Relaxed structures: NaLuO2

In NaLuO2, every Lu atom was replaced by Sc, Y or Ce. Each began in the structure of NaLuO2, and the atoms and the lattice relaxed within its symmetry.

NaLuO2 (I41/amd), relaxed in PBE (VASP):
{"group": "I4_1/amd", "origin": 2, "cell": {"a": 4.532, "c": 10.053}, "sites": [["Lu", "4a", 0, 0.25, 0.875], ["Na", "4b", 0, 0.25, 0.375], ["O", "8e", 0, 0.25, 0.096]]}

NaScO2 (I41/amd), relaxed in PBE (VASP):
{"group": "I4_1/amd", "origin": 2, "cell": {"a": 4.437, "c": 9.474}, "sites": [["Na", "4b", 0, 0.25, 0.375], ["O", "8e", 0, 0.25, 0.0969], ["Sc", "4a", 0, 0.25, 0.875]]}

NaYO2 (I41/amd), relaxed in PBE (VASP):
{"group": "I4_1/amd", "origin": 2, "cell": {"a": 4.623, "c": 10.371}, "sites": [["Na", "4a", 0, 0.25, 0.875], ["O", "8e", 0, 0.25, 0.1543], ["Y", "4b", 0, 0.25, 0.375]]}

NaCeO2 (I41/amd), spin-polarized, relaxed in PBE (VASP):
{"group": "I4_1/amd", "origin": 2, "cell": {"a": 4.777, "c": 11.118}, "sites": [["Ce", "4b", 0, 0.25, 0.375], ["Na", "4a", 0, 0.25, 0.875], ["O", "8e", 0, 0.25, 0.1577]]}

NaYO2 (I41/amd), held on the lattice of NaLuO2, relaxed in PBE (VASP):
{"group": "I4_1/amd", "origin": 2, "cell": {"a": 4.532, "c": 10.052}, "sites": [["Na", "4a", 0, 0.25, 0.875], ["O", "8e", 0, 0.25, 0.1498], ["Y", "4b", 0, 0.25, 0.375]]}
